Relaxed structures: Ta2W5Mo

One point defect at a time was put into Ta2W5Mo: Ta vacancy; W vacancy (site 1 of 3); W vacancy (site 2 of 3). The perfect cell has 32 atoms. Its lattice was held, and the atoms relaxed.

Ta2W5Mo (Pbam), relaxed in r2SCAN:
{"group": "Pbam", "cell": {"a": 6.387, "b": 12.771, "c": 3.193}, "sites": [["Mo", "2d", 0, 0.5, 0.5], ["Ta", "4g", 0.2475, 0.3757, 0], ["W", "2b", 0, 0, 0.5], ["W", "4g", 0.2487, 0.1252, 0], ["W", "4h", 0.0019, 0.7505, 0.5]]}

Ta2W5Mo (Pbam), relaxed in PBEsol:
{"group": "Pbam", "cell": {"a": 6.354, "b": 12.709, "c": 3.176}, "sites": [["Mo", "2d", 0, 0.5, 0.5], ["Ta", "4g", 0.2476, 0.3757, 0], ["W", "2b", 0, 0, 0.5], ["W", "4g", 0.249, 0.1251, 0], ["W", "4h", 0.0017, 0.7504, 0.5]]}

Ta2W5Mo (Pbam), relaxed in r2SCAN+SOC:
{"group": "Pbam", "cell": {"a": 6.388, "b": 12.773, "c": 3.194}, "sites": [["Mo", "2d", 0, 0.5, 0.5], ["Ta", "4g", 0.2473, 0.3758, 0], ["W", "2b", 0, 0, 0.5], ["W", "4g", 0.2487, 0.1252, 0], ["W", "4h", 0.002, 0.7506, 0.5]]}

A neutral Ta vacancy in Ta2W5Mo (Pbam), 32-atom cell, relaxed in r2SCAN:
31
Lattice="0 0 6.3866 6.3866 0 0 0 12.7713 0" pbc="T T T"
W 1.587 1.622 0
Ta 4.773 1.608 0
W 4.786 4.789 0
W 1.604 7.964 0
Ta 4.808 7.953 0
Ta 1.611 11.184 0
W 4.797 11.173 0
Mo 3.193 0.011 1.597
W 6.385 0.01 1.597
W 0.01 3.215 1.571
W 3.158 3.235 1.572
Mo 0.022 6.354 1.573
W 3.171 6.353 1.571
W 0.013 9.576 1.597
W 3.207 9.561 1.598
W 1.589 1.613 3.193
Ta 4.773 1.602 3.193
Ta 1.576 4.8 3.193
W 4.78 4.785 3.193
W 1.608 7.97 3.193
Ta 4.81 7.954 3.193
Ta 1.613 11.184 3.193
W 4.798 11.171 3.193
Mo 3.193 0.011 4.789
W 6.385 0.01 4.789
W 0.01 3.215 4.816
W 3.158 3.235 4.815
Mo 0.022 6.354 4.813
W 3.171 6.353 4.815
W 0.013 9.576 4.789
W 3.207 9.561 4.789

A neutral Ta vacancy in Ta2W5Mo (Pbam), 32-atom cell, relaxed in PBEsol:
31
Lattice="0 0 6.3518 6.3536 0 0 0 12.7091 0" pbc="T T T"
W 1.581 1.615 0
Ta 4.75 1.6 0
W 4.763 4.767 0
W 1.593 7.921 0
Ta 4.781 7.915 0
Ta 1.602 11.129 0
W 4.77 11.119 0
Mo 3.176 0.01 1.589
W 6.352 0.009 1.589
W 0.012 3.199 1.563
W 3.144 3.218 1.564
Mo 0.021 6.324 1.565
W 3.155 6.322 1.564
W 0.011 9.529 1.589
W 3.189 9.516 1.589
W 1.583 1.605 3.176
Ta 4.75 1.599 3.176
Ta 1.57 4.777 3.176
W 4.757 4.763 3.176
W 1.597 7.93 3.176
Ta 4.783 7.912 3.176
Ta 1.603 11.129 3.176
W 4.771 11.118 3.176
Mo 3.176 0.01 4.763
W 6.352 0.009 4.763
W 0.012 3.199 4.789
W 3.144 3.218 4.788
Mo 0.021 6.324 4.787
W 3.155 6.322 4.788
W 0.011 9.529 4.763
W 3.189 9.516 4.763

A neutral W vacancy (site 1 of 3) in Ta2W5Mo (Pbam), 32-atom cell, relaxed in r2SCAN:
{"group": "P2/m", "cell": {"a": 6.387, "b": 6.387, "c": 12.771, "beta": 90.0}, "sites": [["Mo", "1c", 0, 0, 0.5], ["Mo", "1d", 0.5, 0, 0], ["Mo", "1e", 0.5, 0.5, 0], ["Mo", "1f", 0, 0.5, 0.5], ["Ta", "4o", 0.245, 0.2533, 0.8789], ["Ta", "4o", 0.2492, 0.2497, 0.3754], ["W", "1a", 0, 0, 0], ["W", "1g", 0.5, 0, 0.5], ["W", "1h", 0.5, 0.5, 0.5], ["W", "2m", 0, 0, 0.2485], ["W", "2m", 0.4999, 0, 0.2487], ["W", "2n", 0.0026, 0.5, 0.2489], ["W", "2n", 0.4973, 0.5, 0.7506], ["W", "4o", 0.2498, 0.2531, 0.1246], ["W", "4o", 0.2501, 0.2497, 0.6261]]}

A neutral W vacancy (site 1 of 3) in Ta2W5Mo (Pbam), 32-atom cell, relaxed in PBEsol:
{"group": "P2/m", "cell": {"a": 6.354, "b": 6.352, "c": 12.709, "beta": 90.0}, "sites": [["Mo", "1c", 0, 0, 0.5], ["Mo", "1d", 0.5, 0, 0], ["Mo", "1e", 0.5, 0.5, 0], ["Mo", "1f", 0, 0.5, 0.5], ["Ta", "4o", 0.245, 0.2535, 0.8789], ["Ta", "4o", 0.2493, 0.2498, 0.3754], ["W", "1a", 0, 0, 0], ["W", "1g", 0.5, 0, 0.5], ["W", "1h", 0.5, 0.5, 0.5], ["W", "2m", 0.0002, 0, 0.2485], ["W", "2m", 0.5, 0, 0.2484], ["W", "2n", 0.0025, 0.5, 0.2489], ["W", "2n", 0.4975, 0.5, 0.7507], ["W", "4o", 0.2498, 0.2533, 0.1244], ["W", "4o", 0.2499, 0.2497, 0.626]]}

A neutral W vacancy (site 2 of 3) in Ta2W5Mo (Pbam), 32-atom cell, relaxed in r2SCAN:
31
Lattice="0 0 6.3866 6.3866 0 0 0 12.7713 0" pbc="T T T"
Ta 4.766 1.586 0
Ta 1.58 4.79 0
W 4.782 4.776 0
W 1.606 7.984 0
Ta 4.807 7.973 0
Ta 1.614 11.19 0
W 4.799 11.182 0
W 0.011 0.022 1.585
Mo 3.178 0.017 1.589
W 0.002 3.16 1.586
W 3.166 3.185 1.585
Mo 0.001 6.377 1.597
W 3.196 6.377 1.597
W 0.013 9.593 1.597
W 3.207 9.581 1.597
W 1.588 1.599 3.193
Ta 4.771 1.59 3.193
Ta 1.58 4.784 3.193
W 4.783 4.771 3.193
W 1.607 7.984 3.193
Ta 4.809 7.974 3.193
Ta 1.612 11.199 3.193
W 4.797 11.193 3.193
W 0.011 0.022 4.801
Mo 3.178 0.017 4.798
W 0.002 3.16 4.8
W 3.166 3.185 4.801
Mo 0.001 6.377 4.789
W 3.196 6.377 4.789
W 0.013 9.593 4.79
W 3.207 9.581 4.79

A neutral W vacancy (site 2 of 3) in Ta2W5Mo (Pbam), 32-atom cell, relaxed in PBEsol:
31
Lattice="0 0 6.3518 6.3536 0 0 0 12.7091 0" pbc="T T T"
Ta 4.741 1.578 0
Ta 1.572 4.765 0
W 4.759 4.754 0
W 1.597 7.945 0
Ta 4.782 7.934 0
Ta 1.605 11.138 0
W 4.773 11.128 0
W 0.012 0.022 1.575
Mo 3.163 0.016 1.579
W 0.003 3.146 1.576
W 3.15 3.168 1.576
Mo 0.001 6.346 1.588
W 3.179 6.346 1.588
W 0.012 9.546 1.588
W 3.19 9.534 1.588
W 1.581 1.59 3.176
Ta 4.747 1.583 3.176
W 4.759 4.744 3.176
Ta 1.572 4.76 3.176
W 1.597 7.944 3.176
Ta 4.783 7.935 3.176
Ta 1.603 11.143 3.176
W 4.772 11.143 3.176
W 0.012 0.022 4.777
Mo 3.163 0.016 4.772
W 0.003 3.146 4.775
W 3.15 3.168 4.776
Mo 0.001 6.346 4.763
W 3.179 6.346 4.763
W 0.012 9.546 4.764
W 3.19 9.534 4.764

A neutral W vacancy (site 2 of 3) in Ta2W5Mo (Pbam), 32-atom cell, relaxed in r2SCAN+SOC:
31
Lattice="0 0 6.3876 6.3882 0 0 0 12.7727 0" pbc="T T T"
Ta 4.762 1.585 0
Ta 1.578 4.793 0
W 4.782 4.775 0
W 1.608 7.986 0
Ta 4.811 7.973 0
Ta 1.616 11.194 0
W 4.802 11.185 0
W 0.011 0.022 1.585
Mo 3.179 0.018 1.588
W 0 3.158 1.586
W 3.165 3.189 1.586
Mo 0.001 6.378 1.598
W 3.197 6.378 1.597
W 0.014 9.596 1.597
W 3.21 9.579 1.597
W 1.588 1.598 3.194
Ta 4.77 1.589 3.194
Ta 1.578 4.785 3.194
W 4.783 4.77 3.194
W 1.608 7.985 3.194
Ta 4.812 7.973 3.194
Ta 1.615 11.201 3.194
W 4.8 11.194 3.194
W 0.011 0.022 4.803
Mo 3.179 0.018 4.799
W 0 3.158 4.802
W 3.165 3.189 4.802
Mo 0.001 6.378 4.79
W 3.197 6.378 4.79
W 0.014 9.596 4.79
W 3.21 9.579 4.79
